Hexagonal ZrTiMoC from first principles

The starting structure is that of Ti2AlN (P6_3/mmc), with Al replaced by Mo and half of the Ti replaced by Zr and N replaced by C in one ordered arrangement.

Method
Structure relaxed by PBEsol in the program VASP. Relaxed separately: the machine-learned potential PET-OMat-S.

Computing times, on virtual CPUs of a shared server
Method | k-points | One run
PBEsol (VASP) | 15×15×3 | not given
r2SCAN (GPAW) | 15×15×3 | 5.7 min on 6 CPUs
PET-OMat-S | n/a | under 1 s on 1 CPU
One run is the wall time to compute the 8-atom cell from scratch, at fixed geometry with those k-points, plus any analysis of its bands, orbitals and charges, which differs between methods.

A machine-learned potential finds that this structure, once disturbed, distorts and gains at least 54 meV per atom. The density of states is a broadened average over interpolated bands, and can be 20% or more from the value at the Fermi level itself. The formation energy's elemental references include diamond-cubic C.

Structure
data_ZrTiMoC
_symmetry_space_group_name_H-M 'P-6m2'
_symmetry_Int_Tables_number 187
_cell_length_a 3.044
_cell_length_b 3.044
_cell_length_c 14.496
_cell_angle_alpha 90
_cell_angle_beta 90
_cell_angle_gamma 120
loop_
_atom_site_label
_atom_site_fract_x
_atom_site_fract_y
_atom_site_fract_z
C1 0 0 0.2343
Ti1 0.3333 0.6667 0.1551
Zr1 0.6667 0.3333 0.3322
Mo1 0.3333 0.6667 0.5
Mo2 0.6667 0.3333 0

Properties
Property | PBEsol | PET-OMat-S
Formation energy (eV/atom) | −0.257 | −0.249
Volume per atom (Å³) | 14.54 | 15.01
Density of states at E_F (states/eV per atom) | 0.91 | n/a

It has no band gap in PBEsol, and the states at the Fermi level are mainly Mo d and Ti d.

Stability
At 0 K, PET-OMat-S finds it unstable, with imaginary vibration at the zone centre (down to 70i cm⁻¹).